Relaxed structures: Zn2SeTe

Films of Zn2SeTe with (110) faces were cut to different thicknesses. Each has the bulk's composition, and bare surfaces. The in-plane lattice was held at the bulk's, and all atoms relaxed.

Zn2SeTe (I-42d), relaxed in r2SCAN+rVV10:
{"group": "I-42d", "cell": {"a": 5.86, "c": 11.714}, "sites": [["Se", "4b", 0, 0, 0.5], ["Te", "4a", 0, 0, 0], ["Zn", "8d", 0.2259, 0.25, 0.625]]}

The (110) surface of Zn2SeTe (I-42d), 6.2 Å film, relaxed in HSE06:
12
Lattice="7.2492 -0.0072 0 -2.401 6.8401 0 0 0 17.3372" pbc="T T F"
Te 2.436 3.436 6.313
Se 7.198 -0.002 6.542
Zn 0.189 2.349 6.951
Zn 2.626 5.921 7.062
Se 3.477 0.101 8.669
Zn 3.39 2.633 8.681
Te 5.897 3.521 8.669
Zn -1.342 6.187 8.656
Zn 2.55 5.815 10.275
Zn 0.27 2.462 10.386
Se 2.402 3.463 10.795
Te 4.833 6.815 11.024

The (110) surface of Zn2SeTe (I-42d), 6.2 Å film, relaxed in PBEsol:
12
Lattice="7.1591 -0.007 0 -2.371 6.7551 0 0 0 17.3372" pbc="T T F"
Te 2.414 3.391 6.337
Se 4.744 6.745 6.54
Zn 0.197 2.31 7.004
Zn 2.602 5.844 7.114
Zn -1.342 6.124 8.649
Se 3.415 0.113 8.669
Zn 3.33 2.612 8.688
Te 5.809 3.487 8.669
Zn 2.526 5.736 10.223
Zn 0.279 2.425 10.334
Se 2.382 3.417 10.797
Te 4.779 6.724 11.001

The (110) surface of Zn2SeTe (I-42d), 6.2 Å film, relaxed in r2SCAN:
12
Lattice="7.2129 -0.0135 0 -2.395 6.8037 0 0 0 17.3372" pbc="T T F"
Te 2.418 3.416 6.313
Se 7.161 -0.009 6.56
Zn 0.194 2.33 6.982
Zn 2.611 5.879 7.092
Se 3.453 0.102 8.669
Zn 3.365 2.619 8.671
Te 5.86 3.499 8.669
Zn -1.347 6.158 8.666
Zn 2.541 5.779 10.245
Zn 0.274 2.442 10.355
Se 2.388 3.442 10.777
Te 4.801 6.775 11.024

The (110) surface of Zn2SeTe (I-42d), 6.2 Å film, relaxed in r2SCAN+rVV10:
12
Lattice="7.1758 -0.0106 0 -2.38 6.7696 0 0 0 17.3372" pbc="T T F"
Te 2.414 3.397 6.314
Se 7.129 -0.011 6.554
Zn 0.194 2.319 6.985
Zn 2.598 5.852 7.096
Se 3.431 0.106 8.669
Zn 3.342 2.612 8.673
Te 5.829 3.485 8.669
Zn -1.343 6.133 8.664
Zn 2.528 5.753 10.241
Zn 0.273 2.431 10.353
Se 2.383 3.424 10.783
Te 4.785 6.738 11.023

The (110) surface of Zn2SeTe (I-42d), 10.4 Å film, relaxed in HSE06:
20
Lattice="7.2492 -0.0072 0 -2.401 6.8401 0 0 0 21.4773" pbc="T T F"
Te 2.473 3.404 6.332
Se 4.832 6.821 6.443
Zn 0.242 2.297 7
Zn 2.709 5.88 7.089
Zn -1.235 6.124 8.472
Se 3.533 0.062 8.626
Zn 3.455 2.573 8.648
Te 5.951 3.483 8.69
Zn 2.293 5.959 10.621
Te 7.192 0.034 10.739
Se 2.356 3.465 10.739
Zn -0.019 2.701 10.856
Te 3.526 0.065 12.787
Zn 3.561 2.722 12.829
Se 5.957 3.478 12.852
Zn -1.34 5.976 13.005
Zn 0.193 2.333 14.388
Zn 2.76 5.846 14.477
Se 0.006 0.02 15.034
Te 2.452 3.374 15.145

The (110) surface of Zn2SeTe (I-42d), 10.4 Å film, relaxed in PBEsol:
20
Lattice="7.1591 -0.007 0 -2.371 6.7551 0 0 0 21.4773" pbc="T T F"
Te 2.452 3.356 6.377
Se 4.779 6.73 6.472
Zn 0.253 2.258 7.08
Zn 2.689 5.799 7.158
Zn -1.23 6.056 8.498
Se 3.479 0.068 8.646
Zn 3.404 2.546 8.678
Te 5.871 3.446 8.728
Zn 2.259 5.886 10.609
Te 7.098 0.037 10.739
Se 2.323 3.425 10.739
Zn -0.022 2.672 10.868
Te 3.475 0.069 12.749
Zn 3.509 2.694 12.799
Se 5.873 3.442 12.831
Zn -1.334 5.909 12.979
Zn 0.202 2.295 14.32
Zn 2.74 5.764 14.397
Se 0.014 0.014 15.006
Te 2.431 3.325 15.1

The (110) surface of Zn2SeTe (I-42d), 10.4 Å film, relaxed in r2SCAN:
20
Lattice="7.2129 -0.0135 0 -2.395 6.8037 0 0 0 21.4773" pbc="T T F"
Te 2.458 3.381 6.353
Se 4.801 6.778 6.466
Zn 0.248 2.277 7.043
Zn 2.697 5.839 7.126
Zn -1.238 6.094 8.487
Se 3.512 0.061 8.633
Zn 3.432 2.558 8.661
Te 5.917 3.46 8.706
Zn 2.272 5.924 10.616
Te 7.152 0.029 10.739
Se 2.339 3.445 10.739
Zn -0.023 2.689 10.862
Te 3.506 0.062 12.771
Zn 3.537 2.706 12.816
Se 5.92 3.456 12.844
Zn -1.343 5.946 12.99
Zn 0.198 2.316 14.351
Zn 2.751 5.805 14.434
Se 0.006 0.02 15.012
Te 2.439 3.354 15.124

The (110) surface of Zn2SeTe (I-42d), 10.4 Å film, relaxed in r2SCAN+rVV10:
20
Lattice="7.1758 -0.0106 0 -2.38 6.7696 0 0 0 21.4773" pbc="T T F"
Te 2.453 3.36 6.361
Se 4.784 6.743 6.468
Zn 0.248 2.265 7.059
Zn 2.688 5.81 7.138
Zn -1.233 6.067 8.494
Se 3.491 0.063 8.639
Zn 3.411 2.548 8.67
Te 5.886 3.447 8.719
Zn 2.26 5.897 10.611
Te 7.114 0.033 10.739
Se 2.328 3.429 10.739
Zn -0.024 2.678 10.867
Te 3.487 0.065 12.759
Zn 3.518 2.698 12.807
Se 5.889 3.443 12.838
Zn -1.338 5.919 12.984
Zn 0.2 2.303 14.34
Zn 2.74 5.777 14.418
Se 0.012 0.016 15.009
Te 2.434 3.334 15.116

The (110) surface of Zn2SeTe (I-42d), 14.5 Å film, relaxed in HSE06:
28
Lattice="7.2492 -0.0072 0 -2.401 6.8401 0 0 0 25.6175" pbc="T T F"
Te 2.492 3.395 6.286
Se 4.851 6.805 6.429
Zn 0.268 2.284 6.972
Zn 2.728 5.863 7.08
Zn -1.209 6.105 8.451
Se 3.557 0.044 8.626
Zn 3.486 2.554 8.587
Te 5.978 3.466 8.665
Zn 2.316 5.944 10.638
Te 7.206 0.025 10.713
Se 2.375 3.452 10.669
Zn 0.013 2.681 10.841
Zn 3.623 2.69 12.686
Te 3.559 0.043 12.809
Se 5.987 3.457 12.809
Zn -1.32 5.949 12.932
Zn -0.103 2.519 14.777
Se 7.199 0.027 14.948
Te 2.38 3.446 14.905
Zn 2.427 6.1 14.979
Se 3.557 0.045 16.991
Te 5.976 3.462 16.952
Zn -1.236 6.122 17.03
Zn 3.512 2.534 17.167
Zn 2.639 5.738 18.538
Zn 0.357 2.409 18.645
Se 2.452 3.423 19.189
Te -2.359 6.783 19.332

The (110) surface of Zn2SeTe (I-42d), 14.5 Å film, relaxed in PBEsol:
28
Lattice="7.1591 -0.007 0 -2.371 6.7551 0 0 0 25.6175" pbc="T T F"
Te 2.471 3.348 6.358
Se 4.798 6.713 6.483
Zn 0.279 2.245 7.074
Zn 2.707 5.783 7.178
Zn -1.203 6.038 8.503
Zn 3.435 2.526 8.645
Se 3.504 0.05 8.68
Te 5.898 3.429 8.723
Te 7.115 0.027 10.738
Se 2.344 3.411 10.697
Zn 2.284 5.871 10.658
Zn 0.012 2.652 10.866
Zn 3.577 2.658 12.687
Te 3.514 0.043 12.809
Se 5.91 3.416 12.809
Zn -1.304 5.875 12.93
Zn -0.105 2.487 14.751
Se 7.108 0.028 14.921
Te 2.347 3.405 14.88
Zn 2.395 6.027 14.959
Se 3.504 0.05 16.938
Te 5.894 3.423 16.894
Zn -1.227 6.052 16.973
Zn 3.457 2.509 17.115
Zn 2.618 5.657 18.44
Zn 0.368 2.369 18.544
Se 2.431 3.377 19.135
Te -2.321 6.69 19.26

The (110) surface of Zn2SeTe (I-42d), 14.5 Å film, relaxed in r2SCAN:
28
Lattice="7.2129 -0.0135 0 -2.395 6.8037 0 0 0 25.6175" pbc="T T F"
Te 2.477 3.373 6.317
Se 4.821 6.761 6.466
Zn 0.275 2.264 7.025
Zn 2.716 5.821 7.13
Zn -1.212 6.076 8.482
Se 3.536 0.043 8.649
Zn 3.464 2.538 8.611
Te 5.945 3.443 8.69
Zn 2.297 5.909 10.647
Te 7.169 0.02 10.73
Se 2.359 3.432 10.68
Zn 0.009 2.669 10.853
Zn 3.602 2.673 12.682
Te 3.541 0.04 12.809
Se 5.953 3.433 12.809
Zn -1.319 5.916 12.935
Zn -0.107 2.505 14.765
Se 7.162 0.022 14.938
Te 2.363 3.426 14.888
Zn 2.408 6.066 14.971
Te 5.941 3.437 16.928
Se 3.536 0.043 16.968
Zn -1.238 6.091 17.006
Zn 3.487 2.519 17.136
Zn 2.63 5.7 18.487
Zn 0.363 2.388 18.592
Se 2.437 3.402 19.151
Te -2.351 6.746 19.3

The (110) surface of Zn2SeTe (I-42d), 14.5 Å film, relaxed in r2SCAN+rVV10:
28
Lattice="7.1758 -0.0106 0 -2.38 6.7696 0 0 0 25.6175" pbc="T T F"
Te 2.472 3.353 6.334
Se 4.804 6.725 6.478
Zn 0.275 2.252 7.049
Zn 2.706 5.791 7.153
Zn -1.207 6.048 8.498
Zn 3.443 2.527 8.629
Se 3.516 0.044 8.667
Te 5.914 3.429 8.711
Te 7.131 0.023 10.739
Se 2.348 3.416 10.687
Zn 2.284 5.881 10.654
Zn 0.011 2.657 10.864
Zn 3.584 2.663 12.68
Te 3.522 0.042 12.809
Se 5.922 3.419 12.809
Zn -1.312 5.887 12.937
Zn -0.107 2.492 14.754
Se 7.124 0.025 14.93
Te 2.351 3.411 14.878
Zn 2.397 6.04 14.963
Te 5.91 3.424 16.906
Se 3.517 0.046 16.951
Zn -1.231 6.065 16.989
Zn 3.466 2.511 17.119
Zn 2.621 5.672 18.464
Zn 0.363 2.376 18.568
Se 2.432 3.383 19.139
Te -2.33 6.709 19.284

The (110) surface of Zn2SeTe (I-42d), 18.6 Å film, relaxed in HSE06:
36
Lattice="7.2492 -0.0072 0 -2.401 6.8401 0 0 0 29.7576" pbc="T T F"
Te 2.504 3.386 6.267
Se -2.387 6.806 6.395
Zn 0.279 2.275 6.954
Zn 2.742 5.855 7.054
Zn -1.195 6.095 8.414
Se 3.57 0.035 8.599
Zn 3.499 2.545 8.568
Te 5.992 3.458 8.65
Zn 2.328 5.935 10.613
Te 7.218 0.018 10.672
Se 2.387 3.443 10.651
Zn 0.024 2.673 10.831
Zn 3.637 2.677 12.664
Te 3.576 0.032 12.785
Se 6.001 3.445 12.805
Zn -1.3 5.937 12.875
Zn -0.092 2.512 14.791
Se 7.207 0.023 14.879
Te 2.384 3.445 14.879
Zn 2.447 6.09 14.967
Zn -1.185 6.099 16.882
Se 3.579 0.031 16.953
Te 5.999 3.446 16.973
Zn 3.522 2.515 17.094
Zn 2.333 5.928 18.927
Te 7.216 0.014 19.086
Zn 0.015 2.676 19.145
Se 2.387 3.443 19.107
Te 3.564 0.036 21.108
Zn 3.602 2.69 21.19
Se 5.994 3.452 21.159
Zn -1.3 5.947 21.344
Zn 0.227 2.311 22.704
Zn 2.793 5.818 22.803
Se -2.364 6.838 23.362
Te 2.479 3.351 23.491

The (110) surface of Zn2SeTe (I-42d), 18.6 Å film, relaxed in PBEsol:
36
Lattice="7.1591 -0.007 0 -2.371 6.7551 0 0 0 29.7576" pbc="T T F"
Te 2.483 3.339 6.364
Se -2.35 6.715 6.475
Zn 0.29 2.236 7.084
Zn 2.722 5.775 7.176
Zn -1.189 6.028 8.491
Se 3.517 0.041 8.677
Zn 3.449 2.518 8.651
Te 5.912 3.421 8.738
Te 7.127 0.021 10.722
Se 2.356 3.402 10.704
Zn 2.297 5.862 10.656
Zn 0.023 2.644 10.887
Zn 3.592 2.646 12.69
Te 3.532 0.033 12.807
Se 5.924 3.404 12.836
Zn -1.285 5.863 12.9
Zn -0.092 2.48 14.795
Se 7.117 0.023 14.879
Te 2.353 3.403 14.879
Zn 2.417 6.015 14.963
Se 3.532 0.032 16.921
Zn -1.17 6.024 16.857
Te 5.923 3.404 16.951
Zn 3.477 2.484 17.067
Zn 2.3 5.853 18.871
Te 7.123 0.014 19.035
Zn 0.013 2.644 19.102
Se 2.355 3.401 19.053
Te 3.512 0.038 21.02
Zn 3.551 2.661 21.106
Se 5.911 3.415 21.081
Zn -1.294 5.879 21.267
Zn 0.236 2.272 22.582
Zn 2.773 5.736 22.674
Se -2.326 6.748 23.282
Te 2.457 3.302 23.393

The (110) surface of Zn2SeTe (I-42d), 18.6 Å film, relaxed in r2SCAN:
36
Lattice="7.2129 -0.0135 0 -2.395 6.8037 0 0 0 29.7576" pbc="T T F"
Te 2.49 3.363 6.312
Se -2.381 6.769 6.444
Zn 0.286 2.255 7.021
Zn 2.731 5.814 7.116
Zn -1.197 6.066 8.456
Se 3.549 0.034 8.633
Zn 3.476 2.53 8.606
Te 5.958 3.435 8.689
Zn 2.309 5.9 10.632
Te 7.181 0.013 10.7
Se 2.371 3.423 10.676
Zn 0.021 2.661 10.857
Zn 3.616 2.661 12.676
Te 3.559 0.029 12.795
Se 5.967 3.421 12.819
Zn -1.299 5.904 12.89
Zn -0.095 2.498 14.792
Se 7.17 0.017 14.879
Te 2.368 3.424 14.879
Zn 2.429 6.055 14.965
Se 3.56 0.028 16.938
Zn -1.184 6.067 16.868
Te 5.966 3.422 16.963
Zn 3.501 2.498 17.082
Zn 2.313 5.892 18.901
Te 7.177 0.008 19.057
Zn 0.012 2.662 19.126
Se 2.37 3.422 19.082
Te 3.544 0.032 21.069
Se 5.958 3.429 21.124
Zn 3.579 2.673 21.152
Zn -1.303 5.917 21.302
Zn 0.232 2.293 22.642
Zn 2.784 5.776 22.737
Se -2.357 6.801 23.313
Te 2.466 3.33 23.446

The (110) surface of Zn2SeTe (I-42d), 18.6 Å film, relaxed in r2SCAN+rVV10:
36
Lattice="7.1758 -0.0106 0 -2.38 6.7696 0 0 0 29.7576" pbc="T T F"
Te 2.484 3.342 6.339
Se -2.361 6.731 6.465
Zn 0.286 2.243 7.056
Zn 2.721 5.784 7.148
Zn -1.192 6.039 8.481
Zn 3.456 2.519 8.633
Se 3.529 0.035 8.66
Te 5.927 3.421 8.721
Zn 2.297 5.872 10.648
Te 7.143 0.016 10.718
Se 2.36 3.407 10.693
Zn 0.022 2.649 10.88
Zn 3.598 2.651 12.684
Te 3.539 0.031 12.804
Se 5.936 3.407 12.832
Zn -1.292 5.874 12.899
Zn -0.094 2.485 14.793
Se 7.133 0.02 14.879
Te 2.357 3.408 14.879
Zn 2.419 6.027 14.964
Se 3.541 0.031 16.926
Zn -1.175 6.038 16.858
Te 5.935 3.408 16.954
Zn 3.482 2.487 17.074
Zn 2.303 5.863 18.878
Te 7.14 0.012 19.04
Zn 0.011 2.652 19.109
Se 2.359 3.406 19.064
Te 3.524 0.035 21.037
Zn 3.56 2.665 21.124
Se 5.928 3.416 21.097
Zn -1.298 5.89 21.277
Zn 0.235 2.28 22.61
Zn 2.773 5.748 22.702
Se -2.337 6.764 23.292
Te 2.461 3.31 23.419
